Relaxed structures: Pd4Au

One point defect at a time was put into Pd4Au: Pd vacancy (next to 1 Au and 11 Pd); Pd-on-Au antisite. The perfect cell has 35 atoms. Its lattice was held, and the atoms relaxed.

A neutral Pd vacancy (next to 1 Au and 11 Pd) in Pd4Au (Immm), 35-atom cell, relaxed in r2SCAN:
34
Lattice="2.8022 -7.853 0 4.2033 1.9632 -7.0123 4.2033 1.9632 7.0123" pbc="T T T"
Pd 5.604 -3.926 -5.568
Pd 5.608 -0.02 -5.576
Pd 4.185 -1.966 -4.18
Pd 7.038 -1.975 -4.183
Pd 4.221 1.966 -4.18
Pd 8.431 -3.898 -2.851
Pd 5.604 -3.926 -2.815
Pd 2.794 0.014 -2.818
Pd 5.613 -0.014 -2.818
Pd 7.009 1.974 -1.454
Pd 4.212 -5.881 -1.43
Pd 7.013 -5.88 -1.42
Pd 4.196 -1.973 -1.42
Pd 6.996 -1.972 -1.43
Au 2.806 -7.839 -0.014
Au 2.799 -3.945 -0.006
Au 8.41 -3.908 -0.006
Au 2.804 -0.001 0.014
Au 5.602 0.001 0.014
Au 8.403 -0.014 -0.014
Au 5.604 -3.926 0.059
Pd 7.002 1.983 1.436
Pd 4.226 -5.869 1.463
Pd 6.988 -5.854 1.459
Pd 4.221 -1.999 1.459
Pd 6.983 -1.984 1.463
Pd 8.374 -3.915 2.829
Pd 2.813 -0.015 2.822
Pd 5.594 0.015 2.822
Pd 6.982 -5.849 4.156
Pd 4.227 -2.004 4.156
Pd 6.981 -1.992 4.161
Pd 5.604 -3.926 5.486
Pd 5.601 -0.01 5.559

A neutral Pd vacancy (next to 1 Au and 11 Pd) in Pd4Au (Immm), 35-atom cell, relaxed in PBEsol:
34
Lattice="2.7771 -7.7914 0 4.1657 1.9478 -6.9455 4.1657 1.9478 6.9455" pbc="T T T"
Pd 5.554 -3.896 -5.518
Pd 5.559 -0.016 -5.524
Pd 4.15 -1.951 -4.142
Pd 6.973 -1.957 -4.144
Pd 4.181 1.951 -4.142
Pd 5.554 -3.896 -2.791
Pd 8.354 -3.868 -2.822
Pd 2.769 0.012 -2.792
Pd 5.562 -0.012 -2.792
Pd 4.171 -5.834 -1.417
Pd 6.948 -5.834 -1.408
Pd 4.16 -1.957 -1.408
Pd 6.937 -1.957 -1.417
Pd 6.946 1.957 -1.436
Au 2.781 -7.779 -0.012
Au 2.775 -3.911 -0.005
Au 8.334 -3.88 -0.005
Au 2.779 0.001 0.012
Au 5.552 -0.001 0.012
Au 8.328 -0.012 -0.012
Au 5.554 -3.896 0.055
Pd 4.187 -5.822 1.446
Pd 6.925 -5.81 1.444
Pd 4.183 -1.981 1.444
Pd 6.921 -1.969 1.446
Pd 6.938 1.964 1.421
Pd 8.301 -3.887 2.801
Pd 2.787 -0.01 2.796
Pd 5.545 0.01 2.796
Pd 6.92 -5.806 4.12
Pd 4.188 -1.986 4.12
Pd 6.92 -1.976 4.123
Pd 5.554 -3.896 5.445
Pd 5.551 -0.009 5.509

A neutral Pd-on-Au antisite in Pd4Au (Immm), 35-atom cell, relaxed in r2SCAN:
{"group": "C2/m", "cell": {"a": 9.278, "b": 14.025, "c": 8.338, "beta": 95.4}, "sites": [["Au", "4i", 0.0714, 0.5, 0.2852], ["Au", "4i", 0.1427, 0, 0.5713], ["Au", "4i", 0.2157, 0.5, 0.8585], ["Pd", "2a", 0, 0, 0], ["Pd", "4g", 0, 0.2005, 0], ["Pd", "4g", 0, 0.3971, 0], ["Pd", "8j", 0.0713, 0.1018, 0.2837], ["Pd", "8j", 0.0722, 0.2985, 0.2855], ["Pd", "8j", 0.1424, 0.2013, 0.5711], ["Pd", "8j", 0.1429, 0.3975, 0.5718], ["Pd", "8j", 0.2127, 0.102, 0.8578], ["Pd", "8j", 0.2141, 0.2985, 0.8573]]}

A neutral Pd-on-Au antisite in Pd4Au (Immm), 35-atom cell, relaxed in PBEsol:
{"group": "C2/m", "cell": {"a": 9.197, "b": 13.891, "c": 8.271, "beta": 95.44}, "sites": [["Au", "4i", 0.0714, 0.5, 0.2852], ["Au", "4i", 0.1428, 0, 0.5712], ["Au", "4i", 0.2157, 0.5, 0.8585], ["Pd", "2a", 0, 0, 0], ["Pd", "4g", 0, 0.2004, 0], ["Pd", "4g", 0, 0.3972, 0], ["Pd", "8j", 0.0713, 0.1018, 0.2838], ["Pd", "8j", 0.0721, 0.2985, 0.2855], ["Pd", "8j", 0.1424, 0.2012, 0.5711], ["Pd", "8j", 0.1428, 0.3976, 0.5718], ["Pd", "8j", 0.2127, 0.1019, 0.8577], ["Pd", "8j", 0.2141, 0.2985, 0.8573]]}
